Relaxed structures: BiSbS3

In a sheet of BiSbS3, every Bi atom was replaced by Sc, Ga, Y or In. Each began in the structure of BiSbS3, and the atoms and the in-plane lattice relaxed within its symmetry.

A sheet of ScSbS3, relaxed in PBEsol (VASP):
10
Lattice="7.1964 0.0862 0 -0.941 3.4727 0 0 0 19.3353" pbc="T T F"
S 2.918 0.791 6.286
S 6.249 1.693 6.861
Sc 0.926 0.251 7.68
Sb 3.525 2.819 7.754
S 1.454 2.258 9.251
S 4.801 1.301 10.084
Sb 2.73 0.74 11.582
Sc 5.329 3.308 11.655
S 0.007 1.866 12.474
S 3.337 2.768 13.049

A sheet of GaSbS3, relaxed in PBEsol (VASP):
10
Lattice="7.1064 0.0741 0 -0.9349 3.45 0 0 0 19.2002" pbc="T T F"
S 2.992 0.811 6.32
S 6.41 1.737 6.749
Ga 1.017 0.276 7.364
Sb 3.549 2.813 7.89
S 1.444 2.243 9.161
S 4.728 1.281 10.039
Sb 2.623 0.711 11.31
Ga 5.155 3.248 11.836
S -0.239 1.787 12.451
S 3.18 2.713 12.88

A sheet of YSbS3, unstable to distortion according to a learned potential, relaxed in PBEsol (VASP):
10
Lattice="7.5138 0.099 0 -0.978 3.6091 0 0 0 19.5028" pbc="T T F"
S 3.16 0.856 6.369
S 6.426 1.741 6.993
Y 0.974 0.264 7.722
Sb 3.687 2.936 7.844
S 1.613 2.374 9.357
S 4.923 1.334 10.146
Sb 2.849 0.772 11.658
Y 5.562 3.444 11.78
S 0.11 1.967 12.51
S 3.375 2.852 13.133

A sheet of InSbS3, unstable to distortion according to a learned potential, relaxed in PBEsol (VASP):
10
Lattice="7.4236 0.0858 0 -0.9724 3.5883 0 0 0 19.3947" pbc="T T F"
S 3.177 0.861 6.423
S 6.532 1.77 6.919
In 1.018 0.276 7.571
Sb 3.689 2.926 7.935
S 1.611 2.362 9.3
S 4.841 1.312 10.094
Sb 2.762 0.749 11.46
In 5.433 3.398 11.824
S -0.081 1.904 12.475
S 3.275 2.813 12.971

A sheet of InSbS3, held on the lattice of BiSbS3, relaxed in PBEsol (VASP):
10
Lattice="7.3147 -0.0002 0 -1.0009 3.6935 0 0 0 19.4341" pbc="T T F"
S 3.153 0.854 6.491
S 6.431 1.743 6.92
In 0.985 0.267 7.566
Sb 3.608 2.96 7.996
S 1.536 2.399 9.346
S 4.778 1.295 10.089
Sb 2.706 0.733 11.438
In 5.329 3.426 11.868
S -0.117 1.951 12.514
S 3.161 2.839 12.943
